Relaxed structures: Tl6SI4

One point defect at a time was put into Tl6SI4: I vacancy; Tl vacancy (site 1 of 2); Tl vacancy (site 2 of 2). The perfect cell has 44 atoms. Its lattice was held, and the atoms relaxed.

Tl6SI4 (P4/mnc), relaxed in r2SCAN:
{"group": "P4/mnc", "cell": {"a": 9.314, "c": 9.85}, "sites": [["I", "8g", 0.1662, 0.6662, 0.25], ["S", "2a", 0, 0, 0], ["Tl", "4e", 0, 0, 0.2946], ["Tl", "8h", 0.1014, 0.3057, 0]]}

Tl6SI4 (P4/mnc), relaxed in PBEsol:
{"group": "P4/mnc", "cell": {"a": 9.026, "c": 9.622}, "sites": [["I", "8g", 0.1642, 0.6642, 0.25], ["S", "2a", 0, 0, 0], ["Tl", "4e", 0, 0, 0.2995], ["Tl", "8h", 0.1049, 0.3103, 0]]}

Tl6SI4 (P4/mnc), relaxed in r2SCAN+rVV10:
{"group": "P4/mnc", "cell": {"a": 9.105, "c": 9.676}, "sites": [["I", "8g", 0.1621, 0.6621, 0.25], ["S", "2a", 0, 0, 0], ["Tl", "4e", 0, 0, 0.2994], ["Tl", "8h", 0.109, 0.3108, 0]]}

A neutral I vacancy in Tl6SI4 (P4/mnc), 44-atom cell, relaxed in r2SCAN:
{"group": "C2", "cell": {"a": 23.697, "b": 13.171, "c": 13.171, "beta": 123.77}, "sites": [["I", "2a", 0, 0.4529, 0], ["I", "2a", 0, 0.7937, 0], ["I", "2b", 0, 0.9682, 0.5], ["I", "4c", 0.001, 0.1287, 0.8339], ["I", "4c", 0.0012, 0.6278, 0.3353], ["I", "4c", 0.2461, 0.6218, 0.9105], ["I", "4c", 0.2477, 0.1183, 0.4173], ["I", "4c", 0.2494, 0.9594, 0.7489], ["I", "4c", 0.2495, 0.7925, 0.2495], ["S", "4c", 0.1253, 0.3754, 0.3746], ["S", "4c", 0.1253, 0.8758, 0.8748], ["Tl", "4c", 0.0207, 0.3751, 0.7583], ["Tl", "4c", 0.0219, 0.879, 0.2725], ["Tl", "4c", 0.1202, 0.4716, 0.5748], ["Tl", "4c", 0.1233, 0.6717, 0.9758], ["Tl", "4c", 0.1237, 0.7754, 0.6686], ["Tl", "4c", 0.1238, 0.1759, 0.4772], ["Tl", "4c", 0.1246, 0.2719, 0.1707], ["Tl", "4c", 0.1247, 0.5776, 0.2717], ["Tl", "4c", 0.126, 0.9782, 0.0796], ["Tl", "4c", 0.1278, 0.0793, 0.7789], ["Tl", "4c", 0.227, 0.8713, 0.4779], ["Tl", "4c", 0.2274, 0.3719, 0.9795]]}

A neutral I vacancy in Tl6SI4 (P4/mnc), 44-atom cell, relaxed in PBEsol:
{"group": "C2", "cell": {"a": 23.093, "b": 12.764, "c": 12.764, "beta": 123.56}, "sites": [["I", "2a", 0, 0.4517, 0], ["I", "2a", 0, 0.7906, 0], ["I", "2b", 0, 0.9739, 0.5], ["I", "4c", 0.0004, 0.1278, 0.1648], ["I", "4c", 0.001, 0.6271, 0.3378], ["I", "4c", 0.2448, 0.6204, 0.9052], ["I", "4c", 0.2491, 0.9631, 0.7482], ["I", "4c", 0.2491, 0.7904, 0.2493], ["I", "4c", 0.2493, 0.62, 0.5836], ["S", "4c", 0.1251, 0.8758, 0.8749], ["S", "4c", 0.1254, 0.3738, 0.3756], ["Tl", "4c", 0.0234, 0.3762, 0.7669], ["Tl", "4c", 0.0248, 0.8783, 0.2759], ["Tl", "4c", 0.1228, 0.7779, 0.6633], ["Tl", "4c", 0.1233, 0.4742, 0.5822], ["Tl", "4c", 0.1233, 0.6674, 0.9755], ["Tl", "4c", 0.1239, 0.5809, 0.2704], ["Tl", "4c", 0.125, 0.978, 0.0827], ["Tl", "4c", 0.1267, 0.271, 0.1686], ["Tl", "4c", 0.1272, 0.1675, 0.4784], ["Tl", "4c", 0.1283, 0.0847, 0.7817], ["Tl", "4c", 0.2238, 0.8724, 0.4748], ["Tl", "4c", 0.2249, 0.3708, 0.9774]]}

A neutral I vacancy in Tl6SI4 (P4/mnc), 44-atom cell, relaxed in r2SCAN+rVV10:
{"group": "C2", "cell": {"a": 23.245, "b": 12.876, "c": 12.876, "beta": 123.64}, "sites": [["I", "2a", 0, 0.4567, 0], ["I", "2a", 0, 0.7895, 0], ["I", "2b", 0, 0.9754, 0.5], ["I", "4c", 0.0002, 0.1282, 0.1627], ["I", "4c", 0.0005, 0.6272, 0.3389], ["I", "4c", 0.2447, 0.6204, 0.9041], ["I", "4c", 0.2479, 0.1174, 0.4131], ["I", "4c", 0.2489, 0.9654, 0.748], ["I", "4c", 0.249, 0.7895, 0.2486], ["S", "4c", 0.1252, 0.3754, 0.3743], ["S", "4c", 0.1252, 0.8763, 0.8741], ["Tl", "4c", 0.0228, 0.3724, 0.7563], ["Tl", "4c", 0.0243, 0.8786, 0.2753], ["Tl", "4c", 0.119, 0.4682, 0.5805], ["Tl", "4c", 0.1232, 0.1708, 0.4776], ["Tl", "4c", 0.1233, 0.6649, 0.9754], ["Tl", "4c", 0.1234, 0.7776, 0.6613], ["Tl", "4c", 0.1242, 0.5839, 0.2728], ["Tl", "4c", 0.1256, 0.9778, 0.0851], ["Tl", "4c", 0.1256, 0.2735, 0.1652], ["Tl", "4c", 0.1278, 0.0866, 0.7815], ["Tl", "4c", 0.2244, 0.8701, 0.4757], ["Tl", "4c", 0.2252, 0.3708, 0.9787]]}

A neutral Tl vacancy (site 1 of 2) in Tl6SI4 (P4/mnc), 44-atom cell, spin-polarized, relaxed in r2SCAN:
{"group": "I4", "cell": {"a": 13.171, "c": 19.699}, "sites": [["I", "8c", 0.0786, 0.2448, 0.8722], ["I", "8c", 0.0802, 0.2487, 0.1257], ["I", "8c", 0.0834, 0.2502, 0.3751], ["I", "8c", 0.0837, 0.2496, 0.6242], ["S", "2a", 0, 0, 0.5018], ["S", "2a", 0, 0, 0.9998], ["S", "4b", 0, 0.5, 0.2481], ["Tl", "2a", 0, 0, 0.353], ["Tl", "2a", 0, 0, 0.6489], ["Tl", "2a", 0, 0, 0.8663], ["Tl", "4b", 0, 0.5, 0.1011], ["Tl", "4b", 0, 0.5, 0.393], ["Tl", "8c", 0.1023, 0.7959, 0.4999], ["Tl", "8c", 0.1027, 0.7059, 0.2481], ["Tl", "8c", 0.1044, 0.7969, 0.0065], ["Tl", "8c", 0.1051, 0.7025, 0.7473]]}

A neutral Tl vacancy (site 1 of 2) in Tl6SI4 (P4/mnc), 44-atom cell, spin-polarized, relaxed in PBEsol:
{"group": "I4", "cell": {"a": 12.764, "c": 19.244}, "sites": [["I", "8c", 0.0831, 0.2485, 0.6258], ["I", "8c", 0.0836, 0.2501, 0.376], ["I", "8c", 0.0858, 0.2497, 0.8738], ["I", "8c", 0.0859, 0.2495, 0.1257], ["S", "2a", 0, 0, 0.5024], ["S", "2a", 0, 0, 0.9887], ["S", "4b", 0, 0.5, 0.2497], ["Tl", "2a", 0, 0, 0.3534], ["Tl", "2a", 0, 0, 0.6498], ["Tl", "2a", 0, 0, 0.847], ["Tl", "4b", 0, 0.5, 0.1011], ["Tl", "4b", 0, 0.5, 0.3978], ["Tl", "8c", 0.0994, 0.797, 0.0031], ["Tl", "8c", 0.102, 0.71, 0.248], ["Tl", "8c", 0.1048, 0.7062, 0.7498], ["Tl", "8c", 0.1059, 0.7912, 0.5007]]}

A neutral Tl vacancy (site 1 of 2) in Tl6SI4 (P4/mnc), 44-atom cell, spin-polarized, relaxed in r2SCAN+rVV10:
{"group": "I4", "cell": {"a": 12.876, "c": 19.353}, "sites": [["I", "8c", 0.0855, 0.2461, 0.1265], ["I", "8c", 0.0863, 0.2491, 0.8734], ["I", "8c", 0.0867, 0.2489, 0.6255], ["I", "8c", 0.0869, 0.25, 0.3763], ["S", "2a", 0, 0, 0.5018], ["S", "2a", 0, 0, 0.9901], ["S", "4b", 0, 0.5, 0.2493], ["Tl", "2a", 0, 0, 0.3511], ["Tl", "2a", 0, 0, 0.6502], ["Tl", "2a", 0, 0, 0.8498], ["Tl", "4b", 0, 0.5, 0.1007], ["Tl", "4b", 0, 0.5, 0.3973], ["Tl", "8c", 0.0993, 0.7941, 0.0032], ["Tl", "8c", 0.1011, 0.7128, 0.2486], ["Tl", "8c", 0.103, 0.7887, 0.5007], ["Tl", "8c", 0.1035, 0.7079, 0.7489]]}

A neutral Tl vacancy (site 2 of 2) in Tl6SI4 (P4/mnc), 44-atom cell, relaxed in r2SCAN:
43
Lattice="-9.3136 9.3136 0 -9.3136 -9.3136 0 9.3136 0 9.8496" pbc="T T T"
Tl -10.196 -2.964 0
Tl -15.799 -0.86 0
Tl -6.45 -0.941 0
S -9.305 -0.001 0
Tl -12.168 0.911 0
Tl -2.824 0.966 0
Tl -8.382 2.85 0
Tl -10.283 6.402 0
S -9.377 9.159 0
Tl -4.691 -4.676 2.035
Tl -4.66 4.641 2.042
I -12.393 -1.585 2.439
I -1.569 3.112 2.437
I -6.217 -7.763 2.503
I -7.753 -3.055 2.498
I -3.087 -1.559 2.49
I -6.219 1.548 2.46
I -10.879 3.093 2.458
I -7.765 6.242 2.486
Tl 0.033 0.137 2.758
Tl -9.322 0.001 2.896
Tl -3.713 -7.517 4.941
Tl -7.515 -5.596 4.902
S -4.669 -4.665 4.93
Tl -1.807 -3.744 4.93
Tl -5.578 -1.79 4.945
Tl -3.713 1.797 4.909
Tl -7.515 3.718 4.947
S -4.669 4.649 4.92
Tl -1.807 5.57 4.92
Tl -5.578 7.523 4.904
Tl -0.008 0.001 6.954
Tl -9.281 0.137 7.091
I -6.217 1.551 7.346
I -1.569 -6.201 7.413
I -7.765 -3.071 7.363
I 1.561 -3.055 7.352
I -3.08 -1.585 7.411
I 3.095 1.548 7.39
I -1.566 3.093 7.391
I -3.087 7.754 7.36
Tl -4.66 -4.672 7.808
Tl -4.692 4.638 7.815

A neutral Tl vacancy (site 2 of 2) in Tl6SI4 (P4/mnc), 44-atom cell, relaxed in PBEsol:
43
Lattice="-9.0257 9.0257 0 -9.0257 -9.0257 0 9.0257 0 9.6221" pbc="T T T"
Tl -9.919 -2.899 0
Tl -15.285 -0.868 0
Tl -6.208 -0.939 0
S -9.021 0.002 0
Tl -11.843 0.924 0
Tl -2.764 0.965 0
Tl -8.092 2.809 0
Tl -10 6.175 0
S -9.085 8.887 0
Tl -4.538 -4.525 1.941
Tl -4.517 4.495 1.95
I -5.989 -7.533 2.432
I -7.528 -2.979 2.435
I -12.033 -1.517 2.379
I -3.013 -1.491 2.432
I -6.016 1.48 2.411
I -10.522 3.018 2.405
I -1.494 3.046 2.372
I -7.545 6.017 2.426
Tl 0.027 0.104 2.762
Tl -9.038 0.005 2.875
Tl -3.557 -7.321 4.828
Tl -7.321 -5.459 4.779
S -4.522 -4.518 4.814
Tl -1.706 -3.595 4.825
Tl -5.44 -1.692 4.834
Tl -3.557 1.705 4.794
Tl -7.321 3.566 4.843
S -4.522 4.508 4.808
Tl -1.706 5.43 4.797
Tl -5.44 7.334 4.788
Tl -0.013 0.005 6.747
Tl -8.999 0.104 6.86
I -1.494 -5.98 7.25
I -7.545 -3.008 7.196
I 1.498 -2.979 7.187
I -3.008 -1.517 7.243
I -5.989 1.493 7.19
I 3.01 1.48 7.211
I -1.497 3.018 7.217
I -3.013 7.534 7.19
Tl -4.517 -4.531 7.673
Tl -4.538 4.501 7.681

A neutral Tl vacancy (site 2 of 2) in Tl6SI4 (P4/mnc), 44-atom cell, relaxed in r2SCAN+rVV10:
43
Lattice="-9.1049 9.1049 0 -9.1049 -9.1049 0 9.1049 0 9.6763" pbc="T T T"
Tl -10.052 -2.96 0
Tl -6.244 -0.981 0
Tl -15.408 -0.946 0
S -9.092 -0.004 0
Tl -11.951 0.975 0
Tl -2.796 1.007 0
Tl -8.126 2.841 0
Tl -10.147 6.237 0
S -9.169 8.951 0
Tl -4.551 -4.547 1.944
Tl -4.551 4.527 1.963
I -6.037 -7.568 2.369
I -7.606 -3.042 2.422
I -12.169 -1.5 2.394
I -6.058 1.477 2.432
I -10.583 3.049 2.434
I -1.472 3.079 2.383
I -7.645 6.024 2.429
I -3.054 -1.458 2.476
Tl 0.052 0.111 2.779
Tl -9.111 -0.011 2.887
Tl -3.574 -7.387 4.837
Tl -7.391 -5.543 4.789
S -4.561 -4.548 4.836
Tl -3.574 1.718 4.839
S -4.561 4.557 4.84
Tl -1.711 5.519 4.818
Tl -5.542 7.399 4.809
Tl -1.711 -3.586 4.858
Tl -5.542 -1.706 4.867
Tl -7.391 3.562 4.887
Tl -0.006 -0.011 6.79
Tl -9.053 0.111 6.898
I -7.645 -3.081 7.247
I 3.047 1.477 7.245
I -1.479 3.049 7.242
I -3.054 7.647 7.201
I -1.472 -6.026 7.293
I 1.499 -3.042 7.254
I -3.064 -1.5 7.282
I -6.037 1.537 7.308
Tl -4.551 -4.578 7.713
Tl -4.551 4.558 7.732
